Hexagonal TiNiSi from first principles

This crystal was built from TiCoSi (P-62m) by replacing Co by Ni.

PBEsol: plane-wave DFT (VASP), gave the structure
SevenNet-0: machine-learned potential, relaxed for itself
r2SCAN: meta-GGA DFT (VASP), at the PBEsol geometry

Computing times, on virtual CPUs of a shared server
Method | k-points | One run
PBEsol (VASP) | 6×6×8 | 88 s on 1 CPU
r2SCAN (VASP) | 6×6×8 | 4.7 min on 2 CPUs
SevenNet-0 | n/a | under 1 s on 1 CPU
One run is the wall time to compute the 9-atom cell from scratch, at fixed geometry with those k-points, plus any analysis of its bands, orbitals and charges, which differs between methods.

The density of states is a broadened average over interpolated bands, and can be 20% or more from the value at the Fermi level itself. The properties listed below are for a state with no moment on Ni.

Method | Formation energy (eV/atom) | Volume per atom (Å³) | Bulk modulus (GPa) | Density of states at E_F (states/eV per atom)
PBEsol | −0.873 | 12.79 | n/a | 0.63
SevenNet-0 | −0.864 | 13.14 | 179 | n/a
r2SCAN | n/a | n/a | n/a | 0.56

It has no band gap in PBEsol, and the states at the Fermi level are mainly Ti d and Ni d.

A sample of this composition has been made, with a cell that fits Pnma (Landrum et al., 1998).

At 0 K, SevenNet-0 finds no imaginary vibration in a supercell of 72 atoms.

data_TiNiSi
_symmetry_space_group_name_H-M 'P-62m'
_symmetry_Int_Tables_number 189
_cell_length_a 6.038
_cell_length_b 6.038
_cell_length_c 3.646
_cell_angle_alpha 90
_cell_angle_beta 90
_cell_angle_gamma 120
loop_
_atom_site_label
_atom_site_fract_x
_atom_site_fract_y
_atom_site_fract_z
Si1 0.3333 0.6667 0
Si2 0 0 0.5
Ti1 0 0.4243 0.5
Ni1 0 0.7533 0